Relaxed structures: InGa5P3Sb3

One point defect at a time was put into InGa5P3Sb3: Sb-on-Ga antisite (site 5 of 5); Sb vacancy (site 3 of 3). The perfect cell has 24 atoms. Its lattice was held, and the atoms relaxed.

A neutral Sb-on-Ga antisite (site 5 of 5) in InGa5P3Sb3 (P1), 24-atom cell, relaxed in r2SCAN:
24
Lattice="2.4064 -4.1507 -6.7737 -2.4064 -4.1507 6.7737 -8.387 2.0754 -6.7612" pbc="T T T"
Ga -3.808 -2.081 -10.263
Ga -7.182 -4.108 -10.021
P -4.935 -3.946 -9.331
Ga -8.329 -2.079 -6.892
In -4.917 -4.155 -6.772
In -4.918 0 -6.754
P -6.156 -2.079 -6.014
P -6.135 -6.223 -5.892
Sb -2.319 -4.148 -5.857
Sb -6.271 -2.111 -3.413
Ga -2.172 -4.198 -3.27
Ga 1.143 -2.132 -3.267
Sb -3.654 -6.233 -2.613
Sb -3.41 -2.026 -2.6
P -7.409 -4.41 -2.535
P 0.059 -4.18 -2.507
Ga -10.677 -2.07 -0.09
Ga -3.569 -6.223 -0.043
Ga -3.54 -2.058 -0.042
Sb -1.146 -6.233 0.855
Sb -4.705 -4.133 0.913
Sb -1.122 -2.067 0.865
Ga -4.465 -4.067 3.507
P -2.21 -4.127 4.286

A neutral Sb-on-Ga antisite (site 5 of 5) in InGa5P3Sb3 (P1), 24-atom cell, relaxed in PBEsol:
24
Lattice="2.3896 -4.1359 -6.7485 -2.3899 -4.1365 6.7487 -8.3611 2.068 -6.7477" pbc="T T T"
Ga -3.798 -2.067 -10.236
Ga -7.17 -4.099 -9.996
P -4.923 -3.933 -9.295
Ga -8.301 -2.073 -6.888
In -4.897 -4.151 -6.752
In -4.896 0.012 -6.741
P -6.126 -2.071 -6.037
P -6.114 -6.203 -5.879
Sb -2.315 -4.132 -5.832
Sb -6.265 -2.082 -3.442
Ga -2.168 -4.19 -3.255
Ga 1.145 -2.111 -3.25
Sb -3.648 -6.219 -2.608
Sb -3.443 -2.038 -2.59
P -7.354 -4.362 -2.537
P 0.062 -4.158 -2.505
Ga -10.633 -2.066 -0.1
Ga -3.55 -6.2 -0.046
Ga -3.54 -2.062 -0.033
Sb -1.134 -6.21 0.855
Sb -4.691 -4.13 0.93
Sb -1.12 -2.064 0.859
Ga -4.454 -4.066 3.513
P -2.2 -4.119 4.273

A neutral Sb vacancy (site 3 of 3) in InGa5P3Sb3 (P1), 24-atom cell, relaxed in r2SCAN:
23
Lattice="2.4064 -4.1507 -6.7737 -2.4064 -4.1507 6.7737 -8.387 2.0754 -6.7612" pbc="T T T"
Ga -3.742 -2.054 -10.238
Ga -7.203 -4.189 -10.058
Ga -7.174 0.018 -10.018
P -4.864 -4.124 -9.346
Ga -8.286 -2.054 -6.794
In -4.889 -4.172 -6.693
In -4.821 0.035 -6.669
Sb -2.215 -4.176 -5.935
P -6.142 -6.225 -5.85
P -6.1 -2.059 -5.83
Ga -6.618 -2.071 -3.525
Ga -2.031 -4.297 -3.331
Ga -2.265 -0.304 -3.085
Sb -3.604 -6.257 -2.538
P -7.264 -4.165 -2.546
P 0.184 -4.165 -2.446
Ga -3.508 -1.986 -0.735
Ga -3.643 -6.074 0.049
Ga -10.681 -2.101 -0.046
Sb -1.259 -2.068 0.792
Sb -1.158 -6.231 0.859
Sb -4.618 -3.902 0.998
P -2.291 -4.168 4.326

A neutral Sb vacancy (site 3 of 3) in InGa5P3Sb3 (P1), 24-atom cell, relaxed in PBEsol:
23
Lattice="2.3896 -4.1359 -6.7485 -2.3899 -4.1365 6.7487 -8.3611 2.068 -6.7477" pbc="T T T"
Ga -3.723 -2.064 -10.172
Ga -7.148 0.002 -9.958
P -4.888 -4.1 -9.314
Ga -8.205 -2.026 -6.786
In -4.81 -4.177 -6.67
Ga -1.277 -2.071 -6.728
P -6.128 -6.201 -5.815
Sb -2.147 -4.384 -5.824
P -6.039 -2.06 -5.801
Ga -6.605 -2.059 -3.506
Ga 1.128 -6.208 -3.254
Ga -2.234 -3.879 -3.108
Ga -2.236 -0.27 -3.119
Sb -3.553 -6.211 -2.576
P -7.223 -4.151 -2.524
P 0.13 -4.123 -2.426
Ga -3.395 -2.073 -1.116
Ga -10.632 -2.115 -0.052
In -7.176 -4.084 0.113
Sb -1.37 -2.078 0.782
Sb -1.187 -6.201 0.872
Sb -4.524 -3.9 0.937
P -2.278 -4.155 4.319
